Relaxed structures: Sc2TaNbO8

Films of Sc2TaNbO8 with (001) faces were cut to different thicknesses. Each has the bulk's composition, and bare surfaces. Indices refer to the conventional cell of the ordered crystal (Immm). The in-plane lattice was held at the bulk's, and all atoms relaxed.

The (001) surface of Sc2TaNbO8 (Immm), 3.4 Å film, relaxed in PBEsol (GPAW):
12
Lattice="6.6461 0 0 0 6.2162 0 0 0 15.5595" pbc="T T F"
O 3.323 1.562 6.534
O 3.323 4.654 6.534
O 1.284 0 7.78
Ta 3.323 0 7.78
O 5.362 0 7.78
Sc 0 1.559 7.78
O 1.277 3.108 7.78
Nb 3.323 3.108 7.78
O 5.37 3.108 7.78
Sc 0 4.657 7.78
O 3.323 1.562 9.026
O 3.323 4.654 9.026

The (001) surface of Sc2TaNbO8 (Immm), 6.8 Å film, relaxed in PBEsol (GPAW):
24
Lattice="6.6461 0 0 0 6.2162 0 0 0 18.9808" pbc="T T F"
O 3.323 1.558 6.403
O 3.323 4.658 6.403
Nb 3.323 3.108 7.457
Ta 3.323 0 7.617
O 1.334 0 7.663
O 5.312 0 7.663
O 1.35 3.108 7.682
O 5.296 3.108 7.682
Sc 0 1.555 8.038
Sc 0 4.661 8.038
O 3.323 1.528 8.962
O 3.323 4.689 8.962
O 0 1.581 10.019
O 0 4.636 10.019
Sc 3.323 1.553 10.942
Sc 3.323 4.663 10.942
O 1.973 0 11.298
O 4.673 0 11.298
O 1.989 3.108 11.318
O 4.657 3.108 11.318
Ta 0 3.108 11.364
Nb 0 0 11.524
O 0 1.55 12.577
O 0 4.667 12.577

The (001) surface of Sc2TaNbO8 (Immm), 10.3 Å film, relaxed in PBEsol (GPAW):
36
Lattice="6.6461 0 0 0 6.2162 0 0 0 22.4021" pbc="T T F"
O 3.323 1.572 6.512
O 3.323 4.644 6.512
Nb 3.323 3.108 7.544
O 1.327 0 7.623
O 5.319 0 7.623
O 1.325 3.108 7.678
O 5.321 3.108 7.678
Ta 3.323 0 7.793
Sc 0 1.555 7.89
Sc 0 4.661 7.89
O 3.323 1.505 9.074
O 3.323 4.711 9.074
O 0 1.555 9.922
O 0 4.661 9.922
Nb 0 0 11.201
O 1.92 0 11.201
O 4.726 0 11.201
Sc 3.323 1.56 11.201
Ta 0 3.108 11.201
O 1.941 3.108 11.201
O 4.705 3.108 11.201
Sc 3.323 4.657 11.201
O 0 1.555 12.48
O 0 4.661 12.48
O 3.323 1.505 13.328
O 3.323 4.711 13.328
Sc 0 1.555 14.512
Sc 0 4.661 14.512
Ta 3.323 0 14.609
O 1.325 3.108 14.724
O 5.321 3.108 14.724
O 1.327 0 14.779
O 5.319 0 14.779
Nb 3.323 3.108 14.858
O 3.323 1.572 15.89
O 3.323 4.644 15.89
